Relaxed structures: Si2N2O

Shear strain was applied to Si2N2O between [001] and [100]. The strain is the decrease of the right angle between them, in hundredths of a radian. Only the atoms relaxed in the strained cells.

Si2N2O (Cmc21), +1.5% shear strain between [001] and [100], relaxed in PBE (VASP):
{"group": "Cc", "cell": {"a": 8.966, "b": 5.548, "c": 4.896, "beta": 90.86}, "sites": [["N", "4a", 0.2197, 0.1231, 0.6147], ["N", "4a", 0.2804, 0.3763, 0.1151], ["O", "4a", 0.4997, 0.2912, 0.7212], ["Si", "4a", 0.1773, 0.1502, 0.2697], ["Si", "4a", 0.323, 0.3497, 0.7719]]}

Si2N2O (Cmc21), +3% shear strain between [001] and [100], relaxed in PBE (VASP):
{"group": "Cc", "cell": {"a": 8.967, "b": 5.548, "c": 4.896, "beta": 91.72}, "sites": [["N", "4a", 0.2197, 0.1228, 0.6145], ["N", "4a", 0.2804, 0.376, 0.1153], ["O", "4a", 0.4993, 0.2913, 0.7211], ["Si", "4a", 0.1774, 0.1502, 0.2687], ["Si", "4a", 0.3231, 0.3497, 0.7731]]}

Si2N2O (Cmc21), +4.5% shear strain between [001] and [100], relaxed in PBE (VASP):
{"group": "Cc", "cell": {"a": 8.968, "b": 5.548, "c": 4.897, "beta": 92.58}, "sites": [["N", "4a", 0.2198, 0.1224, 0.6144], ["N", "4a", 0.2803, 0.3757, 0.1156], ["O", "4a", 0.499, 0.2915, 0.7208], ["Si", "4a", 0.1775, 0.1501, 0.2676], ["Si", "4a", 0.3233, 0.3497, 0.7743]]}
